Relaxed structures: AlN

Films of AlN with (10-10) faces were cut to different thicknesses. Each has the bulk's composition, and bare surfaces. The in-plane lattice was held at the bulk's, and all atoms relaxed.

The (10-10) surface of AlN (P63mc), 13.5 Å film, relaxed in PBE (Quantum ESPRESSO):
20
Lattice="3.1318 0 0 0 5.0251 0 0 0 24.7409" pbc="T T F"
N 1.566 4.398 6.542
Al 1.566 2.637 6.758
Al 0 4.985 7.315
N 0 1.877 7.389
Al 0 2.518 9.247
N 0 4.421 9.21
N 1.566 1.904 10.111
Al 1.566 5.006 10.095
Al 1.566 2.506 11.928
N 1.566 4.42 11.919
N 0 1.908 12.822
Al 0 5.018 12.813
Al 0 2.494 14.645
N 0 4.417 14.629
Al 1.566 0.006 15.494
N 1.566 1.909 15.531
Al 1.566 2.473 17.426
N 1.566 4.389 17.352
Al 0 0.124 17.983
N 0 1.886 18.199
